Relaxed structures: LiCoF4

Films of LiCoF4 with (010) faces were cut to different thicknesses. Each has the bulk's composition, and bare surfaces. The in-plane lattice was held at the bulk's, and all atoms relaxed.

LiCoF4 (P21/c), spin-polarized, not the ground state, relaxed in r2SCAN:
{"group": "P2_1/c", "cell": {"a": 5.409, "b": 4.685, "c": 5.536, "beta": 114.35}, "sites": [["Co", "2a", 0, 0, 0], ["F", "4e", 0.1449, 0.1969, 0.3476], ["F", "4e", 0.3277, 0.6794, 0.6263], ["Li", "2d", 0.5, 0, 0.5]]}

The (010) surface of LiCoF4 (P21/c), 4.8 Å film, spin-polarized, not the ground state, relaxed in r2SCAN:
12
Lattice="5.5344 0.0115 0 -2.2395 4.9202 0 0 0 17.2889" pbc="T T F"
F 0.112 1.479 6.513
F 1.687 4.174 6.636
Co 5.343 0.049 7.503
Li 1.402 2.562 7.49
F 3.601 3.326 8.102
F 1.627 0.75 8.312
F 4.395 0.756 8.977
F 0.834 3.32 9.187
Co 2.575 0.044 9.786
Li 4.169 2.568 9.799
F -1.081 4.168 10.653
F 2.879 1.485 10.776

The (010) surface of LiCoF4 (P21/c), 7.2 Å film, spin-polarized, not the ground state, relaxed in r2SCAN:
18
Lattice="5.5344 0.0115 0 -2.2395 4.9202 0 0 0 19.6817" pbc="T T F"
F 0.363 1.385 6.568
F 1.777 4.174 6.663
Co 3.226 4.896 7.535
Li 1.577 2.544 7.599
F 3.533 3.216 8.166
F 1.722 0.599 8.456
F 4.504 0.725 8.979
F 0.597 3.261 9.118
Co 2.767 0.006 9.841
Li -1.12 2.46 9.841
F 2.698 1.67 10.564
F -1.21 4.207 10.703
F 1.573 4.333 11.226
F -0.238 1.715 11.515
Co 0.069 0.035 12.147
Li 1.718 2.388 12.082
F 1.517 0.758 13.019
F 2.932 3.546 13.113

The (010) surface of LiCoF4 (P21/c), 7.2 Å film, spin-polarized, not the ground state, relaxed in PBE:
18
Lattice="5.6352 0 0 -2.2908 5.0325 0 0 0 19.6817" pbc="T T F"
F 0.409 1.379 6.513
F 1.831 4.228 6.544
Co 3.249 4.985 7.473
Li 1.559 2.619 7.555
F 3.561 3.31 8.153
F 1.758 0.618 8.479
F 4.565 0.748 8.91
F 0.57 3.354 9.085
Co 2.818 0 9.841
Li -1.145 2.516 9.841
F 2.774 1.679 10.597
F -1.22 4.285 10.772
F 1.587 4.415 11.203
F -0.217 1.723 11.528
Li 1.785 2.413 12.127
Co 0.096 0.047 12.209
F 1.514 0.805 13.137
F 2.936 3.654 13.169

The (010) surface of LiCoF4 (P21/c), 9.6 Å film, spin-polarized, not the ground state, relaxed in r2SCAN:
24
Lattice="5.5344 0.0115 0 -2.2395 4.9202 0 0 0 22.0745" pbc="T T F"
F 0.165 1.416 6.538
F 1.741 4.129 6.655
Li 1.464 2.514 7.537
Co 3.152 4.919 7.542
F 3.535 3.276 8.22
F 1.619 0.709 8.389
F 4.394 0.726 9
F 0.608 3.323 9.107
Co 2.698 0.062 9.856
Li -1.135 2.516 9.876
F 2.697 1.701 10.652
F -1.169 4.297 10.722
F -0.07 1.695 11.422
F 1.598 4.303 11.352
Co 5.465 0.068 12.219
Li 1.633 2.521 12.198
F 3.375 3.329 12.968
F 1.626 0.721 13.075
F 4.386 0.715 13.685
F 0.767 3.271 13.855
Li 4.231 2.52 14.537
Co 0.385 4.913 14.533
F -1.026 4.124 15.419
F 2.932 1.422 15.536
